Relaxed structures: NaBr

A uniaxial stress strained NaBr along [001]. Positive strain is tensile. The atoms and the rest of the lattice relaxed, so that the only stress is the imposed one.

NaBr (Fm-3m), +1% uniaxial strain along [001], relaxed in PBE (VASP):
{"group": "I4/mmm", "cell": {"a": 4.25, "c": 6.082}, "sites": [["Br", "2b", 0, 0, 0.5], ["Na", "2a", 0, 0, 0]]}

NaBr (Fm-3m), +2% uniaxial strain along [001], relaxed in PBE (VASP):
{"group": "I4/mmm", "cell": {"a": 4.242, "c": 6.142}, "sites": [["Br", "2b", 0, 0, 0.5], ["Na", "2a", 0, 0, 0]]}

NaBr (Fm-3m), +3% uniaxial strain along [001], relaxed in PBE (VASP):
{"group": "I4/mmm", "cell": {"a": 4.235, "c": 6.203}, "sites": [["Br", "2b", 0, 0, 0.5], ["Na", "2a", 0, 0, 0]]}

NaBr (Fm-3m), +3% uniaxial strain along [001], other dimensions held, relaxed in PBE (VASP):
{"group": "I4/mmm", "cell": {"a": 4.258, "c": 6.203}, "sites": [["Br", "2b", 0, 0, 0.5], ["Na", "2a", 0, 0, 0]]}
